TiWTa2Ge4Si4 (C222)

This crystal was derived from TiTaGe2Si2 (F222; itself made from TiSi2 by substitution) by replacing 50% of the Ti by W in an ordered pattern.

Structure relaxed by r2SCAN in the program VASP. Relaxed separately: PBEsol (Quantum ESPRESSO) and the machine-learned potential PET-OMAD-S.

Computing times, on virtual CPUs of a shared server
Method | k-points | One run
r2SCAN (VASP) | 6×5×5 | not given
r2SCAN (GPAW) | 6×5×5 | 11 min on 8 CPUs
PBEsol (Quantum ESPRESSO) | 6×5×5 | not given
r2SCAN+rVV10 (VASP) | 6×5×5 | not given
PET-OMAD-S | n/a | under 1 s on 1 CPU
One run is the wall time to compute the 12-atom cell from scratch, at fixed geometry with those k-points, plus any analysis of its bands, orbitals and charges, which differs between methods.

The density of states is a broadened average over interpolated bands, and can be 20% or more from the value at the Fermi level itself.

The crystal is orthorhombic (C222). Its primitive cell in POSCAR format:
TiWTa2Ge4Si4
1.0
4.8217 0 0
0 4.3268 -4.3228
0 4.3268 4.3228
Si W Ti Ge Ta
4 1 1 4 2
Direct
0.25 0.8461 0.3461
0.75 0.3529 0.8529
0.25 0.1539 0.6539
0.75 0.6471 0.1471
0.75 0 0.5
0.25 0.5 0
0.4985 0.344 0.3434
0.0015 0.8434 0.844
0.4985 0.656 0.6566
0.0015 0.1566 0.156
0.4991 0 0
0.0009 0.5 0.5

Formation energy (eV/atom): r2SCAN gives −0.219, PBEsol gives −0.356, PET-OMAD-S gives −0.391
Volume per atom (Å³): r2SCAN gives 15.03, PBEsol gives 14.76, PET-OMAD-S gives 14.71
Bulk modulus (GPa): PET-OMAD-S gives 165
Density of states within 0.4 eV of E_F (states/eV per atom): r2SCAN gives 0.33, PBEsol gives 0.38

It has no band gap in r2SCAN.

At 0 K, PET-OMAD-S finds no imaginary vibration in a supercell of 24 atoms.